Relaxed structures: BaMgAu

One point defect at a time was put into BaMgAu: Au-on-Mg antisite; C interstitial. The perfect cell has 24 atoms. Its lattice was held, and the atoms relaxed.

BaMgAu (P-6m2), relaxed in r2SCAN+D4:
{"group": "P-6m2", "cell": {"a": 4.757, "c": 4.758}, "sites": [["Au", "1b", 0, 0, 0.5], ["Ba", "1e", "2/3", "1/3", 0], ["Mg", "1d", "1/3", "2/3", 0.5]]}

A neutral Au-on-Mg antisite in BaMgAu (P-6m2), 24-atom cell, relaxed in r2SCAN:
{"group": "P-6m2", "cell": {"a": 9.538, "c": 9.592}, "sites": [["Au", "1a", 0, 0, 0], ["Au", "1b", 0, 0, 0.5], ["Au", "1e", "2/3", "1/3", 0], ["Au", "3j", 0.0121, 0.506, 0], ["Au", "3k", 0.0002, 0.5001, 0.5], ["Ba", "2h", "1/3", "2/3", 0.2476], ["Ba", "6n", 0.3455, 0.1728, 0.24], ["Mg", "1f", "2/3", "1/3", 0.5], ["Mg", "3j", 0.1657, 0.3314, 0], ["Mg", "3k", 0.1645, 0.3289, 0.5]]}

A neutral Au-on-Mg antisite in BaMgAu (P-6m2), 24-atom cell, relaxed in PBEsol:
{"group": "P-6m2", "cell": {"a": 9.481, "c": 9.218}, "sites": [["Au", "1a", 0, 0, 0], ["Au", "1b", 0, 0, 0.5], ["Au", "1e", "2/3", "1/3", 0], ["Au", "3j", 0.0095, 0.5047, 0], ["Au", "3k", 0.0004, 0.5002, 0.5], ["Ba", "2h", "1/3", "2/3", 0.248], ["Ba", "6n", 0.3464, 0.1732, 0.24], ["Mg", "1f", "2/3", "1/3", 0.5], ["Mg", "3j", 0.1659, 0.3318, 0], ["Mg", "3k", 0.1644, 0.3289, 0.5]]}

A neutral Au-on-Mg antisite in BaMgAu (P-6m2), 24-atom cell, relaxed in r2SCAN+D4:
{"group": "P-6m2", "cell": {"a": 9.514, "c": 9.515}, "sites": [["Au", "1a", 0, 0, 0], ["Au", "1b", 0, 0, 0.5], ["Au", "1e", "2/3", "1/3", 0], ["Au", "3j", 0.0124, 0.5062, 0], ["Au", "3k", 0.0003, 0.5001, 0.5], ["Ba", "2h", "1/3", "2/3", 0.2476], ["Ba", "6n", 0.3454, 0.1727, 0.2403], ["Mg", "1f", "2/3", "1/3", 0.5], ["Mg", "3j", 0.1656, 0.3311, 0], ["Mg", "3k", 0.1644, 0.3289, 0.5]]}

A neutral C interstitial in BaMgAu (P-6m2), 24-atom cell, relaxed in r2SCAN:
{"group": "P-6m2", "cell": {"a": 9.538, "c": 9.592}, "sites": [["Au", "2h", "1/3", "2/3", 0.2679], ["Au", "6n", 0.3418, 0.1709, 0.2643], ["Ba", "1e", "2/3", "1/3", 0], ["Ba", "1f", "2/3", "1/3", 0.5], ["Ba", "3j", 0.1622, 0.3245, 0], ["Ba", "3k", 0.1593, 0.3187, 0.5], ["C", "1a", 0, 0, 0], ["Mg", "2g", 0, 0, 0.2202], ["Mg", "6n", 0.0043, 0.5021, 0.2566]]}

A neutral C interstitial in BaMgAu (P-6m2), 24-atom cell, relaxed in PBEsol:
{"group": "P-6m2", "cell": {"a": 9.481, "c": 9.218}, "sites": [["Au", "2h", "1/3", "2/3", 0.2684], ["Au", "6n", 0.3412, 0.1706, 0.2644], ["Ba", "1e", "2/3", "1/3", 0], ["Ba", "1f", "2/3", "1/3", 0.5], ["Ba", "3j", 0.1612, 0.3223, 0], ["Ba", "3k", 0.1611, 0.3222, 0.5], ["C", "1a", 0, 0, 0], ["Mg", "2g", 0, 0, 0.2289], ["Mg", "6n", 0.004, 0.502, 0.2543]]}
